Relaxed structures: Ag3Sb

The amount of Cd in Ag3Sb was varied, by putting it in place of one Ag atom (site 3 of 3) in cells of 32, 16 and 8 atoms. In each cell the atoms and the lattice relaxed.

Ag3Sb (Pmm2), relaxed in PBE (VASP):
{"group": "Pmm2", "cell": {"a": 3.293, "b": 4.786, "c": 5.115}, "sites": [["Ag", "1b", 0, 0.5, 0.648], ["Ag", "1c", 0.5, 0, 0.5046], ["Ag", "1d", 0.5, 0.5, 0.1667], ["Sb", "1a", 0, 0, 0.0006]]}

Cd substituting for Ag (site 3 of 3) in Ag3Sb (Pmm2), 4.17% Cd, relaxed in PBE (VASP):
{"group": "Imm2", "cell": {"a": 9.532, "b": 13.033, "c": 10.468}, "sites": [["Ag", "2a", 0, 0, 0.2493], ["Ag", "2a", 0, 0, 0.7549], ["Ag", "2b", 0, 0.5, 0.7482], ["Ag", "4c", 0.2494, 0.5, 0.0898], ["Ag", "4c", 0.2497, 0, 0.0821], ["Ag", "4d", 0, 0.244, 0.7512], ["Ag", "4d", 0, 0.2501, 0.253], ["Ag", "8e", 0.248, 0.2579, 0.0865], ["Ag", "8e", 0.2488, 0.375, 0.3288], ["Ag", "8e", 0.2496, 0.1257, 0.3187], ["Cd", "2b", 0, 0.5, 0.2541], ["Sb", "4d", 0, 0.1226, 0.4947], ["Sb", "4d", 0, 0.1264, 0.0018], ["Sb", "4d", 0, 0.3701, 0.5095], ["Sb", "4d", 0, 0.3748, 0.9866]]}

Cd substituting for Ag (site 3 of 3) in Ag3Sb (Pmm2), 8.33% Cd, relaxed in PBE (VASP):
{"group": "Fmm2", "cell": {"a": 9.502, "b": 13.074, "c": 10.555}, "sites": [["Ag", "4a", 0, 0, 0.1245], ["Ag", "8b", 0.25, 0.25, 0.2869], ["Ag", "8c", 0, 0.2498, 0.6223], ["Ag", "8d", 0.249, 0, 0.7897], ["Ag", "16e", 0.2489, 0.1251, 0.5517], ["Cd", "4a", 0, 0, 0.6231], ["Sb", "8c", 0, 0.1262, 0.8848], ["Sb", "8c", 0, 0.1277, 0.3691]]}

Cd substituting for Ag (site 3 of 3) in Ag3Sb (Pmm2), 16.7% Cd, relaxed in PBE (VASP):
8
Lattice="-3.2308 -4.6965 0 -3.2308 4.6965 0 3.2308 0 -5.5063" pbc="T T T"
Sb -3.225 0 -5.447
Sb -0.006 0 -5.447
Ag 0 -2.348 -3.54
Ag 0 2.348 -3.54
Ag -1.615 0 -2.811
Cd -4.846 0 -2.739
Ag -1.615 -2.314 -1.012
Ag -1.615 2.314 -1.012

Cd substituting for Ag (site 3 of 3) in Ag3Sb (Pmm2), 16.7% Cd, relaxed in r2SCAN (VASP):
8
Lattice="-3.2188 -4.6071 0 -3.2188 4.6071 0 3.2188 0 -5.5263" pbc="T T T"
Sb -3.214 0 -5.448
Sb -0.004 0 -5.448
Ag 0 -2.304 -3.527
Ag 0 2.304 -3.527
Ag -1.609 0 -2.844
Cd -4.828 0 -2.744
Ag -1.609 -2.264 -1.052
Ag -1.609 2.264 -1.052
